Relaxed structures: Na2ClBr

Films of Na2ClBr with (11-20) faces were cut to different thicknesses. Each has the bulk's composition, and bare surfaces. Indices refer to the conventional cell of the ordered crystal (R-3m). On the cubic axes of the simpler crystal in which Cl and Br aren't told apart, (11-20) is of the type {110}. The in-plane lattice was held at the bulk's, and all atoms relaxed.

The (11-20) surface of Na2ClBr (R-3m), 4.0 Å film, relaxed in LDA:
8
Lattice="6.8922 0.0002 0 -2.2963 6.4964 0 0 0 14.9892" pbc="T T F"
Br -1.148 3.248 6.321
Cl 3.446 0 6.57
Na 1.218 1.568 6.774
Na 3.378 4.929 6.774
Na 4.527 1.68 8.216
Na 0.069 4.816 8.216
Cl 2.298 3.248 8.419
Br 0 0 8.668

The (11-20) surface of Na2ClBr (R-3m), 8.0 Å film, relaxed in LDA:
16
Lattice="6.8922 0.0002 0 -2.2963 6.4964 0 0 0 18.9676" pbc="T T F"
Br -1.148 3.248 6.366
Cl 3.446 0 6.566
Na 1.247 1.614 6.69
Na 3.349 4.882 6.69
Na 4.522 1.627 8.361
Na 0.074 4.87 8.361
Br 0 0 8.548
Cl 2.298 3.248 8.512
Br -1.148 3.248 10.42
Cl 3.446 0 10.456
Na 1.222 1.621 10.607
Na 3.374 4.875 10.607
Na 4.497 1.634 12.278
Na 0.099 4.862 12.278
Cl 2.298 3.248 12.401
Br 0 0 12.601

The (11-20) surface of Na2ClBr (R-3m), 11.9 Å film, relaxed in LDA:
24
Lattice="6.8922 0.0002 0 -2.2963 6.4964 0 0 0 22.9459" pbc="T T F"
Br -1.148 3.248 6.371
Cl 3.446 0 6.583
Na 1.248 1.61 6.675
Na 3.348 4.887 6.675
Na 4.534 1.626 8.39
Na 0.062 4.871 8.39
Br 0 0 8.535
Cl 2.298 3.248 8.506
Br -1.148 3.248 10.445
Cl 3.446 0 10.46
Na 1.246 1.655 10.536
Na 3.35 4.841 10.536
Na 4.498 1.593 12.41
Na 0.098 4.904 12.41
Br 0 0 12.501
Cl 2.298 3.248 12.486
Cl 3.446 0 14.44
Br -1.148 3.248 14.411
Na 1.21 1.622 14.556
Na 3.386 4.874 14.556
Na 4.496 1.638 16.271
Na 0.099 4.858 16.271
Cl 2.298 3.248 16.363
Br 0 0 16.575

The (11-20) surface of Na2ClBr (R-3m), 15.9 Å film, relaxed in LDA:
32
Lattice="6.8922 0.0002 0 -2.2963 6.4964 0 0 0 26.9243" pbc="T T F"
Br -1.148 3.248 6.375
Cl 3.446 0 6.586
Na 1.249 1.611 6.67
Na 3.347 4.886 6.67
Na 4.534 1.625 8.398
Na 0.062 4.872 8.398
Br 0 0 8.526
Cl 2.298 3.248 8.505
Cl 3.446 0 10.469
Na 1.247 1.652 10.521
Br -1.148 3.248 10.451
Na 3.349 4.845 10.521
Na 4.512 1.593 12.44
Na 0.084 4.904 12.44
Br 0 0 12.486
Cl 2.298 3.248 12.484
Cl 3.446 0 14.44
Br -1.148 3.248 14.438
Na 1.232 1.656 14.485
Na 3.364 4.841 14.485
Na 4.497 1.596 16.403
Na 0.098 4.9 16.403
Br 0 0 16.474
Cl 2.298 3.248 16.455
Cl 3.446 0 18.419
Br -1.148 3.248 18.398
Na 1.21 1.624 18.527
Na 3.386 4.873 18.527
Na 4.495 1.637 20.254
Cl 2.298 3.248 20.338
Na 0.101 4.859 20.254
Br 0 0 20.55
